Orthorhombic Cu2ZnSnTe2Se2 from first principles

Cu2ZnSnTe2Se2 was built from Cu2ZnSnSe4 (I-42m) by replacing 50% of the Se by Te in an ordered pattern.

How was it computed?
We optimised the atoms and lattice with plane-wave PBEsol, keeping the symmetry. We then ran r2SCAN on the result. For comparison we relaxed it with the machine-learned potential PET-OMAD-S.

Computing times, on virtual CPUs of a shared Intel Xeon (Granite Rapids) server
Method | k-points | One run
PBEsol | 7×7×7 | 5.7 min on 1 CPU
r2SCAN | 7×7×7 | 4.9 min on 2 CPUs
PET-OMAD-S | n/a | under 1 s on 1 CPU
One run is the wall time to compute the 8-atom cell from scratch, at fixed geometry with those k-points, plus any analysis of its bands, orbitals and charges, which differs between methods.

The density of states is a broadened average over interpolated bands, and can be 20% or more from the value at the Fermi level itself.

What does the calculation predict?
Formation energy (eV/atom): PBEsol gives −0.248, PET-OMAD-S gives −0.249
Volume per atom (Å³): PBEsol gives 25.25, PET-OMAD-S gives 25.28
Bulk modulus (GPa): PET-OMAD-S gives 56
Density of states within 0.4 eV of E_F (states/eV per atom): PBEsol gives 0.16, r2SCAN gives 0.11

It has no band gap in PBEsol.

What is known of its stability?
At 0 K, PET-OMAD-S finds no imaginary vibration in a supercell of 64 atoms. Its PBEsol energy of mixing from Cu2ZnSnSe4 and Cu2ZnSnTe4 in the I-42m structure is +18 meV/atom.

Where are the atoms?
The crystal is orthorhombic (Fmm2). Its primitive cell in POSCAR format:
Cu2ZnSnTe2Se2
1.0
-2.9266 2.9266 5.8509
2.9266 -2.9266 5.8509
2.9493 2.9493 -5.8509
Cu Zn Te Se Sn
2 1 2 2 1
Direct
0.7395 0.2395 0.5
0.2395 0.7395 0.5
0.0122 0.0122 0
0.628 0.628 0.5294
0.0987 0.0987 0.4706
0.8963 0.3792 0
0.3792 0.8963 0
0.5065 0.5065 0